ZrPdAl (P63/mmc)

This crystal was modelled from ZrNiAl (P63/mmc) by replacing Ni by Pd.

How was it computed?
r2SCAN: meta-GGA DFT (our DFT code), gave the structure
PBEsol: plane-wave DFT (our DFT code), relaxed for itself

Computing times, on virtual CPUs of a shared AMD EPYC server
Method | k-points | One run
r2SCAN (our DFT code) | 10×10×7 | 39 s on 1 CPU
PBEsol (our DFT code) | 10×10×7 | 22 s on 1 CPU
r2SCAN+rVV10 (VASP) | 10×10×7 | not given
SCAN+rVV10 (VASP) | 10×10×7 | not given
HSE06 (our DFT code) | 8×8×6 | 40 s on 4 CPUs
PBEsol+DMFT (w2dynamics) | 12×12×10 | not given
One run is the wall time to compute the 6-atom cell from scratch, at fixed geometry with those k-points, plus any analysis of its bands, orbitals and charges, which differs between methods. DMFT's k-points and times are for primitive cells, which can have fewer atoms, and one run covers its bands and all the iterations of its loop.

The plasma energy is the unscreened one, from the bands' slopes on the Fermi surface, which was sampled on a fine grid of its own, and not on the k-mesh. It is not the plasmon's energy, which is shifted by transitions between bands. Among metals that have been measured, Drude fits to optical data mostly come within 10% of such values for simple and noble metals. They are up to about 40% lower for transition metals and their compounds, and lower still for strongly correlated ones. The mean over directions is a root mean square. The product ρλ of resistivity and mean free path follows from the Fermi surface alone, which was sampled on a fine grid of its own, and not on the k-mesh. It assumes one mean free path λ for all electrons, and gives neither ρ nor λ by itself. The smaller it is, the less resistivity a thin film's or wire's surfaces add. As a guide to real films it is rough: among metals that have been measured, fits to resistivity against thickness match it for some, and are larger for most, at times tenfold. The mean over directions is a harmonic one, and can be far from the value in any one direction: here the values in the basal plane and along c differ by a factor of up to 1.8.

What does the calculation predict?
Property | r2SCAN | PBEsol
Formation energy (eV/atom) | −0.711 | −0.688
Volume per atom (Å³) | 17.65 | 17.32
Drude plasma energy (mean over directions), in eV | 4.57 | 4.48
Resistivity times mean free path, ρλ (mean over directions), in 10⁻¹⁶ Ω m² | 14.1 | 13.9

It has no band gap in r2SCAN. It has none in HSE06 either. The force field EAM disagrees on the volume per atom, giving 18.99 Å³. Dynamical mean-field theory (PBEsol+DMFT in w2dynamics; U = 5.1 eV and J = 0.7 eV on Pd d) describes the paramagnet at 600 K. Such results depend on U and J. The paramagnet is a Fermi liquid. It has a mass enhancement of 1.0 and no large unscreened d moment.

What is known of its stability?
At 0 K, PBEsol finds an imaginary vibration in a supercell of 192 atoms, which may only come from too few k-points, though PBEsol in the program VASP finds no imaginary vibration at the zone centre.

Where are the atoms?
The crystal is hexagonal (P63/mmc). Its primitive cell in extended XYZ format, in Å:
6
Lattice="4.6439 0 0 -2.322 4.0218 0 0 0 5.6702" pbc="T T T"
Al 0 0 0
Al 0 0 2.835
Pd 0 2.681 4.253
Pd 2.322 1.341 1.418
Zr 0 2.681 1.418
Zr 2.322 1.341 4.253